Relaxed structures: PtNi2

Films of PtNi2 with (110) faces were cut to different thicknesses. Each has the bulk's composition, and bare surfaces. Indices refer to the conventional cell of the ordered crystal (I4/mmm). On the cubic axes of the simpler crystal in which Ni and Pt aren't told apart, (110) is of the type {100}. The in-plane lattice was held at the bulk's, and all atoms relaxed.

The (110) surface of PtNi2 (I4/mmm), 3.7 Å film, spin-polarized, relaxed in PBEsol (VASP):
6
Lattice="3.7384 0 0 -1.8692 5.1842 0 0 0 14.8692" pbc="T T F"
Pt 1.869 0 6.483
Ni 0 1.771 6.611
Ni 1.869 3.413 6.611
Ni 1.869 1.771 8.258
Ni 0 3.413 8.258
Pt 0 0 8.386

The (110) surface of PtNi2 (I4/mmm), 5.6 Å film, spin-polarized, relaxed in PBEsol (VASP):
9
Lattice="3.7384 0 0 -1.8692 5.1842 0 0 0 16.7384" pbc="T T F"
Pt 1.869 0 6.48
Ni 0 1.81 6.618
Ni 1.869 3.374 6.618
Pt 0 0 8.369
Ni 1.869 1.778 8.369
Ni 0 3.406 8.369
Ni 0 1.81 10.12
Ni 1.869 3.374 10.12
Pt 1.869 0 10.258

The (110) surface of PtNi2 (I4/mmm), 7.5 Å film, spin-polarized, relaxed in PBEsol (VASP):
12
Lattice="3.7384 0 0 -1.8692 5.1842 0 0 0 18.6076" pbc="T T F"
Pt 1.869 0 6.489
Ni 0 1.814 6.618
Ni 1.869 3.37 6.618
Pt 0 0 8.36
Ni 1.869 1.799 8.379
Ni 0 3.385 8.379
Pt 1.869 0 10.247
Ni 0 1.799 10.229
Ni 1.869 3.385 10.229
Ni 1.869 1.814 11.989
Ni 0 3.37 11.989
Pt 0 0 12.118

The (110) surface of PtNi2 (I4/mmm), 9.3 Å film, spin-polarized, relaxed in PBEsol (VASP):
15
Lattice="3.7384 0 0 -1.8692 5.1842 0 0 0 20.4768" pbc="T T F"
Pt 1.869 0 6.476
Ni 0 1.81 6.623
Ni 1.869 3.374 6.623
Pt 0 0 8.365
Ni 1.869 1.796 8.369
Ni 0 3.388 8.369
Pt 1.869 0 10.238
Ni 0 1.818 10.238
Ni 1.869 3.366 10.238
Pt 0 0 12.112
Ni 1.869 1.796 12.107
Ni 0 3.388 12.107
Ni 0 1.81 13.854
Ni 1.869 3.374 13.854
Pt 1.869 0 14.001
